Relaxed structures: Ba2ScHfO6

One point defect at a time was put into Ba2ScHfO6: Ba vacancy; O interstitial; Sc interstitial. The perfect cell has 30 atoms. Its lattice was held, and the atoms relaxed.

Ba2ScHfO6 (Fm-3m), relaxed in PBEsol (VASP):
{"group": "Fm-3m", "cell": {"a": 8.306}, "sites": [["Ba", "8c", 0.25, 0.25, 0.25], ["Hf", "4b", 0, 0, 0.5], ["O", "24e", 0, 0, 0.2517], ["Sc", "4a", 0, 0, 0]]}

A neutral Ba vacancy in Ba2ScHfO6 (Fm-3m), 30-atom cell, relaxed in r2SCAN (VASP):
{"group": "I-4m2", "cell": {"a": 5.91, "c": 25.074}, "sites": [["Ba", "2c", 0, 0.5, 0.25], ["Ba", "4f", 0, 0.5, 0.0825], ["Ba", "4f", 0, 0.5, 0.5866], ["Hf", "2a", 0, 0, 0], ["Hf", "4e", 0, 0, 0.3308], ["O", "4e", 0, 0, 0.0824], ["O", "4e", 0, 0, 0.2505], ["O", "4e", 0, 0, 0.4159], ["O", "8g", 0.2478, 0.2478, 0], ["O", "16j", 0.2404, 0.2541, 0.3367], ["Sc", "2b", 0, 0, 0.5], ["Sc", "4e", 0, 0, 0.1685]]}

A neutral Ba vacancy in Ba2ScHfO6 (Fm-3m), 30-atom cell, relaxed in PBEsol (VASP):
{"group": "I-4m2", "cell": {"a": 5.873, "c": 24.919}, "sites": [["Ba", "2c", 0, 0.5, 0.25], ["Ba", "4f", 0, 0.5, 0.0828], ["Ba", "4f", 0, 0.5, 0.5866], ["Hf", "2a", 0, 0, 0], ["Hf", "4e", 0, 0, 0.3309], ["O", "4e", 0, 0, 0.0825], ["O", "4e", 0, 0, 0.2502], ["O", "4e", 0, 0, 0.4162], ["O", "8g", 0.2484, 0.2484, 0], ["O", "16j", 0.2407, 0.2551, 0.3373], ["Sc", "2b", 0, 0, 0.5], ["Sc", "4e", 0, 0, 0.1683]]}

A neutral O interstitial in Ba2ScHfO6 (Fm-3m), 30-atom cell, relaxed in r2SCAN (VASP):
{"group": "Fmm2", "cell": {"a": 8.358, "b": 25.074, "c": 8.358}, "sites": [["Ba", "8b", 0.25, 0.25, 0.417], ["Ba", "16e", 0.2448, 0.0895, 0.4175], ["Hf", "4a", 0, 0, 0.179], ["Hf", "8c", 0, 0.1674, 0.668], ["O", "4a", 0, 0, 0.4142], ["O", "8c", 0, 0.0821, 0.1607], ["O", "8c", 0, 0.0841, 0.6699], ["O", "8c", 0, 0.1672, 0.4194], ["O", "8c", 0, 0.1681, 0.9147], ["O", "8c", 0, 0.2494, 0.6669], ["O", "8d", 0.0841, 0, 0.9162], ["O", "8d", 0.2482, 0, 0.1671], ["O", "16e", 0.2477, 0.167, 0.6671], ["Sc", "4a", 0, 0, 0.655], ["Sc", "8c", 0, 0.1672, 0.1659]]}

A neutral O interstitial in Ba2ScHfO6 (Fm-3m), 30-atom cell, relaxed in PBEsol (VASP):
{"group": "Fmm2", "cell": {"a": 8.306, "b": 24.919, "c": 8.306}, "sites": [["Ba", "8b", 0.25, 0.25, 0.4171], ["Ba", "16e", 0.2449, 0.0897, 0.4175], ["Hf", "4a", 0, 0, 0.1784], ["Hf", "8c", 0, 0.1674, 0.668], ["O", "4a", 0, 0, 0.4149], ["O", "8c", 0, 0.0823, 0.1596], ["O", "8c", 0, 0.0839, 0.6707], ["O", "8c", 0, 0.167, 0.4188], ["O", "8c", 0, 0.1682, 0.9154], ["O", "8c", 0, 0.2496, 0.6668], ["O", "8d", 0.0845, 0, 0.9161], ["O", "8d", 0.2488, 0, 0.1672], ["O", "16e", 0.2483, 0.1669, 0.6672], ["Sc", "4a", 0, 0, 0.6551], ["Sc", "8c", 0, 0.1672, 0.166]]}

A neutral Sc interstitial in Ba2ScHfO6 (Fm-3m), 30-atom cell, relaxed in r2SCAN (VASP):
31
Lattice="-4.179 -4.179 0 -4.179 4.179 0 0 4.179 -12.5371" pbc="T T T"
O -4.165 2.107 -12.511
Sc -0.028 4.171 -12.532
O -4.206 6.246 -12.52
O -6.253 4.186 -12.426
Ba -6.261 2.18 -10.728
Ba -2.098 2.165 -10.647
O -4.352 0.045 -10.39
O -3.975 4.245 -10.441
O -6.235 4.811 -8.578
Sc -3.907 4.495 -8.497
Hf -4.355 0.213 -8.432
O -7.71 2.31 -8.357
O -4.665 2.212 -8.32
O -2.043 3.909 -8.063
Sc -6.128 3.342 -7.424
O -3.726 -0.105 -6.394
O -4.533 4.091 -6.301
Ba -2.142 2.061 -6.086
Ba -6.353 1.491 -5.579
O -4.247 -2.338 -4.153
O -6.345 -0.326 -4.152
O -4.219 1.885 -4.186
O -2.125 -0.336 -3.975
Sc -4.126 -0.22 -4.027
Hf -4.326 3.941 -4.016
O -4.135 4.054 -2.065
O -4.283 -0.085 -2.044
Ba -2.105 2.026 -2.018
Ba -6.309 1.972 -1.896
O -2.115 0.021 -0.092
Hf -4.17 0.005 -0.011

A neutral Sc interstitial in Ba2ScHfO6 (Fm-3m), 30-atom cell, relaxed in PBEsol (VASP):
31
Lattice="-4.1531 -4.1531 0 -4.1531 4.1531 0 0 4.1531 -12.4594" pbc="T T T"
Sc -0.027 4.145 -12.453
O -4.134 2.091 -12.432
O -4.184 6.214 -12.441
O -6.219 4.162 -12.33
Ba -6.22 2.162 -10.667
Ba -2.085 2.157 -10.584
O -3.926 4.22 -10.373
O -4.342 0.035 -10.33
O -6.189 4.795 -8.531
Hf -4.322 0.212 -8.372
Sc -3.87 4.477 -8.442
O -4.619 2.209 -8.282
O -7.645 2.299 -8.316
O -2.03 3.878 -7.981
Sc -6.073 3.322 -7.387
O -3.684 -0.115 -6.349
O -4.502 4.073 -6.257
Ba -2.14 2.044 -6.047
Ba -6.337 1.498 -5.536
O -4.194 1.862 -4.177
O -4.244 -2.322 -4.129
O -6.31 -0.327 -4.136
Sc -4.115 -0.22 -4.009
Hf -4.304 3.911 -3.997
O -2.126 -0.361 -3.931
O -4.282 -0.082 -2.038
Ba -2.094 2.016 -2.008
O -4.089 4.025 -2.048
Ba -6.274 1.961 -1.878
O -2.098 0.028 -0.11
Hf -4.146 0.007 -0.011
